Computed properties of Ru2RhCo2 (R3m)

The starting structure is that of Ru (Fm-3m), with 2/5 of the Ru replaced by Co and 1/5 of the Ru replaced by Rh in one ordered arrangement.

The geometry is from PBEsol (our DFT code, 420 eV cutoff) under symmetry constraints. Single-point runs followed with r2SCAN (our DFT code). Values from the machine-learned potential PET-OMat-S follow a separate relaxation.

Computing times, on virtual CPUs of a shared Intel Xeon (Granite Rapids) server
Method | k-points | One run
PBEsol (our DFT code) | 15×15×15 | 48 s on 16 CPUs
r2SCAN (our DFT code) | 15×15×15 | 2.4 min on 6 CPUs
PET-OMat-S | n/a | under 1 s on 1 CPU
One run is the wall time to compute the 5-atom cell from scratch, at fixed geometry with those k-points, plus any analysis of its bands, orbitals and charges, which differs between methods.

Bulk Ru2RhCo2 was computed with parallel spins. At its relaxed geometry under PBEsol, the lower of two antiparallel starts ends within 15 meV per magnetic atom, so the true order is left open.

data_Ru2RhCo2
_symmetry_space_group_name_H-M 'R3m'
_symmetry_Int_Tables_number 160
_cell_length_a 2.607
_cell_length_b 2.607
_cell_length_c 31.284
_cell_angle_alpha 90
_cell_angle_beta 90
_cell_angle_gamma 120
loop_
_atom_site_label
_atom_site_fract_x
_atom_site_fract_y
_atom_site_fract_z
Co1 0 0 0.0015
Co2 0 0 0.7994
Ru1 0 0 0.1975
Ru2 0 0 0.4001
Rh1 0 0 0.6014

At 0 K, PET-OMat-S finds no imaginary vibration in a supercell of 80 atoms. In PBEsol it is unstable against its elements.

Formation energy (eV/atom): PBEsol gives 0.156, PET-OMat-S gives 0.155
Spin moment per atom (μB): PBEsol gives 0.42, r2SCAN gives 0.89
Volume per atom (Å³): PBEsol gives 12.28, PET-OMat-S gives 12.78
Bulk modulus (GPa): PET-OMat-S gives 209

It has no band gap in PBEsol, and the states at the Fermi level are mainly Co d and Ru d. In Quantum ESPRESSO, PBEsol gives a spin moment per atom of 0.50 μB.